Relaxed structures: NiTe2

Superlattices of NiTe2 and CoTe2 were built with (0001) interfaces. Each has n planes of Ni and then n of Co, and n was varied. Each stands free: its atoms and lattice relaxed, so the two kinds of layer share one in-plane lattice. The two pure crystals are given unstrained, in the same structure.

CoNiTe4 (P-3m1), 1 + 1 superlattice, relaxed in PBEsol (VASP):
{"group": "P-3m1", "cell": {"a": 3.798, "c": 10.426}, "sites": [["Co", "1a", 0, 0, 0], ["Ni", "1b", 0, 0, 0.5], ["Te", "2d", "1/3", "2/3", 0.3754], ["Te", "2d", "1/3", "2/3", 0.8786]]}

CoNiTe4 (P-3m1), 2 + 2 superlattice, relaxed in PBEsol (VASP):
{"group": "P-3m1", "cell": {"a": 3.789, "c": 20.936}, "sites": [["Co", "2c", 0, 0, 0.1266], ["Ni", "2c", 0, 0, 0.3756], ["Te", "2d", "1/3", "2/3", 0.0653], ["Te", "2d", "1/3", "2/3", 0.313], ["Te", "2d", "1/3", "2/3", 0.562], ["Te", "2d", "1/3", "2/3", 0.813]]}

CoTe2 (P-3m1), relaxed in PBEsol (VASP):
{"group": "P-3m1", "cell": {"a": 3.731, "c": 5.356}, "sites": [["Co", "1a", 0, 0, 0], ["Te", "2d", "1/3", "2/3", 0.2438]]}
